Relaxed structures: Sn

Biaxial strain was applied to pure Sn in the (001) plane. Positive strain is tensile. The atoms and the rest of the lattice relaxed, so that the only stress is the imposed one.

Sn (I41/amd), relaxed in PBE+D3(BJ) (Quantum ESPRESSO):
{"group": "I4_1/amd", "origin": 2, "cell": {"a": 5.848, "c": 3.173}, "sites": [["Sn", "4a", 0, 0.25, 0.875]]}

Sn (I41/amd), -1% biaxial strain in the (001) plane, relaxed in PBEsol (our DFT code):
{"group": "I4_1/amd", "origin": 2, "cell": {"a": 5.77, "c": 3.182}, "sites": [["Sn", "4a", 0, 0.25, 0.875]]}

Sn (I41/amd), -1% biaxial strain in the (001) plane, relaxed in PBE+D3(BJ) (Quantum ESPRESSO):
{"group": "I4_1/amd", "origin": 2, "cell": {"a": 5.791, "c": 3.189}, "sites": [["Sn", "4a", 0, 0.25, 0.875]]}

Sn (I41/amd), -1% biaxial strain in the (001) plane, relaxed in r2SCAN (our DFT code):
{"group": "I4_1/amd", "origin": 2, "cell": {"a": 5.815, "c": 3.215}, "sites": [["Sn", "4a", 0, 0.25, 0.875]]}

Sn (I41/amd), +1% biaxial strain in the (001) plane, relaxed in PBEsol (our DFT code):
{"group": "I4_1/amd", "origin": 2, "cell": {"a": 5.887, "c": 3.142}, "sites": [["Sn", "4a", 0, 0.25, 0.875]]}

Sn (I41/amd), +1% biaxial strain in the (001) plane, relaxed in PBE+D3(BJ) (Quantum ESPRESSO):
{"group": "I4_1/amd", "origin": 2, "cell": {"a": 5.908, "c": 3.155}, "sites": [["Sn", "4a", 0, 0.25, 0.875]]}

Sn (I41/amd), +1% biaxial strain in the (001) plane, relaxed in r2SCAN (our DFT code):
{"group": "I4_1/amd", "origin": 2, "cell": {"a": 5.933, "c": 3.175}, "sites": [["Sn", "4a", 0, 0.25, 0.875]]}

Sn (I41/amd), +2% biaxial strain in the (001) plane, relaxed in PBEsol (our DFT code):
{"group": "I4_1/amd", "origin": 2, "cell": {"a": 5.945, "c": 3.123}, "sites": [["Sn", "4a", 0, 0.25, 0.875]]}

Sn (I41/amd), +2% biaxial strain in the (001) plane, relaxed in PBE+D3(BJ) (Quantum ESPRESSO):
{"group": "I4_1/amd", "origin": 2, "cell": {"a": 5.967, "c": 3.135}, "sites": [["Sn", "4a", 0, 0.25, 0.875]]}

Sn (I41/amd), +2% biaxial strain in the (001) plane, relaxed in r2SCAN (our DFT code):
{"group": "I4_1/amd", "origin": 2, "cell": {"a": 5.992, "c": 3.155}, "sites": [["Sn", "4a", 0, 0.25, 0.875]]}

Sn (I41/amd), +2% biaxial strain in the (001) plane, other dimensions held, relaxed in PBEsol (our DFT code):
{"group": "I4_1/amd", "origin": 2, "cell": {"a": 5.945, "c": 3.162}, "sites": [["Sn", "4a", 0, 0.25, 0.875]]}

Sn (I41/amd), +2% biaxial strain in the (001) plane, other dimensions held, relaxed in PBE+D3(BJ) (Quantum ESPRESSO):
{"group": "I4_1/amd", "origin": 2, "cell": {"a": 5.967, "c": 3.174}, "sites": [["Sn", "4a", 0, 0.25, 0.875]]}

Sn (I41/amd), +2% biaxial strain in the (001) plane, other dimensions held, relaxed in r2SCAN (our DFT code):
{"group": "I4_1/amd", "origin": 2, "cell": {"a": 5.992, "c": 3.195}, "sites": [["Sn", "4a", 0, 0.25, 0.875]]}
